Relaxed structures: Cu2FeSiSe4

In Cu2FeSiSe4, a fraction x of the Fe atoms was replaced by Cr. Every composition used one cell of 16 atoms with 2 of these sites, and the atoms and the lattice relaxed.

Cu2FeSiSe4 (Fmm2), spin-polarized, not the ground state, relaxed in r2SCAN (VASP):
{"group": "Fmm2", "cell": {"a": 7.864, "b": 7.868, "c": 10.889}, "sites": [["Cu", "8b", 0.25, 0.25, 0.2498], ["Fe", "4a", 0, 0, 0], ["Se", "8c", 0, 0.2384, 0.376], ["Se", "8d", 0.2384, 0, 0.6241], ["Si", "4a", 0, 0, 0.5]]}

Cu2FeSiSe4 (Fmm2), spin-polarized, not the ground state, relaxed in PBEsol (VASP):
{"group": "Fmm2", "cell": {"a": 7.764, "b": 7.767, "c": 10.85}, "sites": [["Cu", "8b", 0.25, 0.25, 0.25], ["Fe", "4a", 0, 0, 0], ["Se", "8c", 0, 0.2448, 0.3755], ["Se", "8d", 0.2448, 0, 0.6245], ["Si", "4a", 0, 0, 0.5]]}

Cu4CrFeSi2Se8 (Amm2), spin-polarized, relaxed in PBEsol (VASP):
{"group": "Amm2", "cell": {"a": 7.87, "b": 7.884, "c": 10.661}, "sites": [["Cr", "2a", 0, 0, 0.0037], ["Cu", "8f", 0.25, 0.2474, 0.7501], ["Fe", "2b", 0.5, 0, 0.4975], ["Se", "4c", 0.2447, 0, 0.372], ["Se", "4c", 0.2624, 0, 0.877], ["Se", "4d", 0, 0.2341, 0.6255], ["Se", "4e", 0.5, 0.247, 0.125], ["Si", "2a", 0, 0, 0.4956], ["Si", "2b", 0.5, 0, 0.0041]]}

Cu2CrSiSe4 (Fmm2), spin-polarized, relaxed in r2SCAN (VASP):
{"group": "Fmm2", "cell": {"a": 8.108, "b": 8.109, "c": 10.468}, "sites": [["Cr", "4a", 0, 0, 0.0001], ["Cu", "8b", 0.25, 0.25, 0.2498], ["Se", "8c", 0, 0.2313, 0.3745], ["Se", "8d", 0.2312, 0, 0.6256], ["Si", "4a", 0, 0, 0.5]]}

Cu2CrSiSe4 (Fmm2), spin-polarized, relaxed in PBEsol (VASP):
{"group": "Fmm2", "cell": {"a": 7.991, "b": 7.996, "c": 10.488}, "sites": [["Cr", "4a", 0, 0, 0.9998], ["Cu", "8b", 0.25, 0.25, 0.25], ["Se", "8c", 0, 0.2359, 0.3736], ["Se", "8d", 0.2362, 0, 0.6264], ["Si", "4a", 0, 0, 0.5001]]}
